Crystal record: NiPtCu2 (I4/mmm)

NiPtCu2 was derived from NiAgCu2 (I4/mmm; itself made from Cu by substitution) by replacing Ag by Pt.

Method
We optimised the atoms and lattice with plane-wave PBEsol, keeping the symmetry. For comparison we relaxed it with the machine-learned potential MACE-MPA-0.

Computing times, on virtual CPUs of a shared Intel Xeon (Granite Rapids) server
Method | k-points | One run
PBEsol | 14×14×14 | 1.8 min on 1 CPU
r2SCAN | 14×14×14 | 98 s on 1 CPU
MACE-MPA-0 | n/a | under 1 s on 1 CPU
One run is the wall time to compute the 4-atom cell from scratch, at fixed geometry with those k-points, plus any analysis of its bands, orbitals and charges, which differs between methods.

The properties listed below are for a state with no moment on Ni. The plasma energy is the unscreened one, from the bands' slopes on the Fermi surface, which was sampled on a fine grid of its own, and not on the k-mesh. It is not the plasmon's energy, which is shifted by transitions between bands. Among metals that have been measured, Drude fits to optical data mostly come within 10% of such values for simple and noble metals. They are up to about 40% lower for transition metals and their compounds, and lower still for strongly correlated ones. The mean over directions is a root mean square. Spin-orbit coupling can matter with Pt: in tests on metals with 5d elements, it lowered the plasma energy by 5% typically and 17% at most. The resistivity is only the part that phonons cause in a perfect, ordered crystal, by the Boltzmann equation with harmonic phonons and no thermal expansion. In tests, half of 39 compounds measured 1.2 to 2 times PBEsol's, in part from their defects. A third measured more, carbides often several times as much, and a few somewhat less. Spin-orbit coupling is left out, and can matter with Pt: in tests with Ta, W, Re, Ir and Pt, leaving it out put the resistivity 4 to 36% low. The mean over directions is the inverse of the mean conductivity, and is near a polycrystal's value.

Properties
Property | PBEsol | MACE-MPA-0
Formation energy (eV/atom) | −0.055 | −0.070
Volume per atom (Å³) | 12.09 | 12.73
Resistivity from phonons at 300 K (mean over directions), in μΩ cm | 6.84 | n/a
Drude plasma energy (mean over directions), in eV | 5.90 | n/a

It has no band gap in PBEsol, and the states at the Fermi level are mainly Ni d, Pt d and Cu d.

Stability
At 0 K, PBEsol finds no imaginary vibration in a supercell of 108 atoms.

Structure
The crystal is tetragonal (I4/mmm). Its primitive cell in extended XYZ format, in Å:
4
Lattice="-1.816 1.816 3.6649 1.816 -1.816 3.6649 1.816 1.816 -3.6649" pbc="T T T"
Ni 0 0 3.665
Cu 1.816 0 1.832
Cu 0 1.816 1.832
Pt 0 0 0